Relaxed structures: Ti4Co7Ge6

In Ti4Co7Ge6, one Ge atom in 12 was replaced by Zn, In or Bi. All runs used one cell of 34 atoms, in which the atoms and the lattice relaxed.

Zn substituting for Ge in Ti4Co7Ge6 (Im-3m), 1 in 12, relaxed in r2SCAN:
{"group": "P4mm", "cell": {"a": 7.576, "c": 7.608}, "sites": [["Co", "1a", 0, 0, 0.0304], ["Co", "1b", 0.5, 0.5, 0.5063], ["Co", "2c", 0, 0.5, 0.2462], ["Co", "2c", 0, 0.5, 0.749], ["Co", "4e", 0, 0.2518, 0.5043], ["Co", "4f", 0.2494, 0.5, 0.0013], ["Ge", "1a", 0, 0, 0.3325], ["Ge", "1b", 0.5, 0.5, 0.1897], ["Ge", "1b", 0.5, 0.5, 0.8178], ["Ge", "4e", 0, 0.3108, 0.9941], ["Ge", "4f", 0.1864, 0.5, 0.4947], ["Ti", "4d", 0.2441, 0.2441, 0.2451], ["Ti", "4d", 0.2526, 0.2526, 0.7421], ["Zn", "1a", 0, 0, 0.7062]]}

Zn substituting for Ge in Ti4Co7Ge6 (Im-3m), 1 in 12, relaxed in PBEsol:
{"group": "P4mm", "cell": {"a": 7.545, "c": 7.578}, "sites": [["Co", "1a", 0, 0, 0.0305], ["Co", "1b", 0.5, 0.5, 0.507], ["Co", "2c", 0, 0.5, 0.246], ["Co", "2c", 0, 0.5, 0.7488], ["Co", "4e", 0, 0.2516, 0.5049], ["Co", "4f", 0.2493, 0.5, 0.0017], ["Ge", "1a", 0, 0, 0.3319], ["Ge", "1b", 0.5, 0.5, 0.1914], ["Ge", "1b", 0.5, 0.5, 0.8174], ["Ge", "4e", 0, 0.3098, 0.9937], ["Ge", "4f", 0.1874, 0.5, 0.4942], ["Ti", "4d", 0.2439, 0.2439, 0.2448], ["Ti", "4d", 0.253, 0.253, 0.7417], ["Zn", "1a", 0, 0, 0.7083]]}

Zn substituting for Ge in Ti4Co7Ge6 (Im-3m), 1 in 12, relaxed in HSE06:
{"group": "P4mm", "cell": {"a": 7.539, "c": 7.581}, "sites": [["Co", "1a", 0, 0, 0.0343], ["Co", "1b", 0.5, 0.5, 0.5088], ["Co", "2c", 0, 0.5, 0.2456], ["Co", "2c", 0, 0.5, 0.749], ["Co", "4e", 0, 0.2522, 0.5051], ["Co", "4f", 0.2493, 0.5, 0.0018], ["Ge", "1a", 0, 0, 0.3356], ["Ge", "1b", 0.5, 0.5, 0.1907], ["Ge", "1b", 0.5, 0.5, 0.8197], ["Ge", "4e", 0, 0.311, 0.9932], ["Ge", "4f", 0.1862, 0.5, 0.4934], ["Ti", "4d", 0.243, 0.243, 0.2443], ["Ti", "4d", 0.254, 0.254, 0.7404], ["Zn", "1a", 0, 0, 0.709]]}

In substituting for Ge in Ti4Co7Ge6 (Im-3m), 1 in 12, relaxed in r2SCAN:
{"group": "P4mm", "cell": {"a": 7.612, "c": 7.663}, "sites": [["Co", "1a", 0, 0, 0.0419], ["Co", "1b", 0.5, 0.5, 0.5152], ["Co", "2c", 0, 0.5, 0.2453], ["Co", "2c", 0, 0.5, 0.7484], ["Co", "4e", 0, 0.256, 0.5005], ["Co", "4f", 0.2491, 0.5, 0.0033], ["Ge", "1a", 0, 0, 0.3367], ["Ge", "1b", 0.5, 0.5, 0.1937], ["Ge", "1b", 0.5, 0.5, 0.8263], ["Ge", "4e", 0, 0.3117, 0.993], ["Ge", "4f", 0.1866, 0.5, 0.491], ["In", "1a", 0, 0, 0.7153], ["Ti", "4d", 0.2407, 0.2407, 0.2429], ["Ti", "4d", 0.2642, 0.2642, 0.74]]}

In substituting for Ge in Ti4Co7Ge6 (Im-3m), 1 in 12, relaxed in PBEsol:
{"group": "P4mm", "cell": {"a": 7.579, "c": 7.634}, "sites": [["Co", "1a", 0, 0, 0.0421], ["Co", "1b", 0.5, 0.5, 0.5158], ["Co", "2c", 0, 0.5, 0.2451], ["Co", "2c", 0, 0.5, 0.748], ["Co", "4e", 0, 0.2559, 0.501], ["Co", "4f", 0.2492, 0.5, 0.0038], ["Ge", "1a", 0, 0, 0.3366], ["Ge", "1b", 0.5, 0.5, 0.1957], ["Ge", "1b", 0.5, 0.5, 0.8261], ["Ge", "4e", 0, 0.3107, 0.9926], ["Ge", "4f", 0.1877, 0.5, 0.4905], ["In", "1a", 0, 0, 0.7163], ["Ti", "4d", 0.2405, 0.2405, 0.2426], ["Ti", "4d", 0.2643, 0.2643, 0.7397]]}

In substituting for Ge in Ti4Co7Ge6 (Im-3m), 1 in 12, relaxed in HSE06:
{"group": "P4mm", "cell": {"a": 7.578, "c": 7.624}, "sites": [["Co", "1a", 0, 0, 0.0426], ["Co", "1b", 0.5, 0.5, 0.5162], ["Co", "2c", 0, 0.5, 0.2448], ["Co", "2c", 0, 0.5, 0.7485], ["Co", "4e", 0, 0.2562, 0.5006], ["Co", "4f", 0.2489, 0.5, 0.0033], ["Ge", "1a", 0, 0, 0.338], ["Ge", "1b", 0.5, 0.5, 0.1941], ["Ge", "1b", 0.5, 0.5, 0.827], ["Ge", "4e", 0, 0.312, 0.9927], ["Ge", "4f", 0.1863, 0.5, 0.4904], ["In", "1a", 0, 0, 0.7155], ["Ti", "4d", 0.2397, 0.2397, 0.2429], ["Ti", "4d", 0.2647, 0.2647, 0.74]]}

Bi substituting for Ge in Ti4Co7Ge6 (Im-3m), 1 in 12, relaxed in r2SCAN:
{"group": "P4mm", "cell": {"a": 7.636, "c": 7.695}, "sites": [["Bi", "1a", 0, 0, 0.707], ["Co", "1a", 0, 0, 0.0324], ["Co", "1b", 0.5, 0.5, 0.5139], ["Co", "2c", 0, 0.5, 0.2475], ["Co", "2c", 0, 0.5, 0.7485], ["Co", "4e", 0, 0.2566, 0.4944], ["Co", "4f", 0.2497, 0.5, 0.0054], ["Ge", "1a", 0, 0, 0.3252], ["Ge", "1b", 0.5, 0.5, 0.1943], ["Ge", "1b", 0.5, 0.5, 0.8273], ["Ge", "4e", 0, 0.315, 0.9968], ["Ge", "4f", 0.1867, 0.5, 0.493], ["Ti", "4d", 0.2437, 0.2437, 0.2439], ["Ti", "4d", 0.2674, 0.2674, 0.7435]]}

Bi substituting for Ge in Ti4Co7Ge6 (Im-3m), 1 in 12, relaxed in PBEsol:
{"group": "P4mm", "cell": {"a": 7.602, "c": 7.664}, "sites": [["Bi", "1a", 0, 0, 0.7081], ["Co", "1a", 0, 0, 0.0329], ["Co", "1b", 0.5, 0.5, 0.5146], ["Co", "2c", 0, 0.5, 0.2472], ["Co", "2c", 0, 0.5, 0.7481], ["Co", "4e", 0, 0.2566, 0.495], ["Co", "4f", 0.2497, 0.5, 0.0056], ["Ge", "1a", 0, 0, 0.3257], ["Ge", "1b", 0.5, 0.5, 0.1961], ["Ge", "1b", 0.5, 0.5, 0.8268], ["Ge", "4e", 0, 0.3139, 0.9963], ["Ge", "4f", 0.1879, 0.5, 0.4926], ["Ti", "4d", 0.2434, 0.2434, 0.2436], ["Ti", "4d", 0.2674, 0.2674, 0.7431]]}

Bi substituting for Ge in Ti4Co7Ge6 (Im-3m), 1 in 12, relaxed in HSE06:
{"group": "P4mm", "cell": {"a": 7.607, "c": 7.638}, "sites": [["Bi", "1a", 0, 0, 0.7067], ["Co", "1a", 0, 0, 0.0316], ["Co", "1b", 0.5, 0.5, 0.5123], ["Co", "2c", 0, 0.5, 0.2477], ["Co", "2c", 0, 0.5, 0.7475], ["Co", "4e", 0, 0.2588, 0.4939], ["Co", "4f", 0.2493, 0.5, 0.0053], ["Ge", "1a", 0, 0, 0.3262], ["Ge", "1b", 0.5, 0.5, 0.1937], ["Ge", "1b", 0.5, 0.5, 0.8253], ["Ge", "4e", 0, 0.3156, 0.9969], ["Ge", "4f", 0.187, 0.5, 0.4927], ["Ti", "4d", 0.2423, 0.2423, 0.2444], ["Ti", "4d", 0.267, 0.267, 0.7452]]}
